Computed properties of WV2C (Cmcm)

WV2C was modelled from TaV2C (Cmcm) by replacing Ta by W.

How was it computed?
We optimised the atoms and lattice with plane-wave r2SCAN in VASP, keeping the symmetry. For comparison we relaxed it with the machine-learned potential MACE-MPA-0.

Computing times, on virtual CPUs of a shared Intel Xeon server
Method | k-points | One run
r2SCAN (VASP) | 12×12×5 | not given
r2SCAN (GPAW) | 12×12×5 | 4.4 min on 8 CPUs
MS-B86bl (VASP) | 12×12×5 | not given
MACE-MPA-0 | n/a | under 1 s on 1 CPU
One run is the wall time to compute the 8-atom cell from scratch, at fixed geometry with those k-points, plus any analysis of its bands, orbitals and charges, which differs between methods.

The formation energy's elemental references include diamond-cubic C. The density of states is a broadened average over interpolated bands, and can be 20% or more from the value at the Fermi level itself.

What does the calculation predict?
Property | Method and value
Formation energy (eV/atom) | r2SCAN gives −0.291, MACE-MPA-0 gives −0.160
Volume per atom (Å³) | r2SCAN gives 11.31, MACE-MPA-0 gives 11.50
Bulk modulus (GPa) | MACE-MPA-0 gives 270
Density of states at E_F (states/eV per atom) | r2SCAN gives 0.45

It has no band gap in r2SCAN, and the states at the Fermi level are mainly V d and W d.

What is known of its stability?
At 0 K, MACE-MPA-0 finds no imaginary vibration in a supercell of 64 atoms.

Where are the atoms?
data_WV2C
_symmetry_space_group_name_H-M 'Cmcm'
_symmetry_Int_Tables_number 63
_cell_length_a 3.025
_cell_length_b 8.668
_cell_length_c 6.899
_cell_angle_alpha 90
_cell_angle_beta 90
_cell_angle_gamma 90
loop_
_atom_site_label
_atom_site_fract_x
_atom_site_fract_y
_atom_site_fract_z
C1 0 0.2402 0.25
V1 0 0.6529 0.0565
W1 0 0.0491 0.75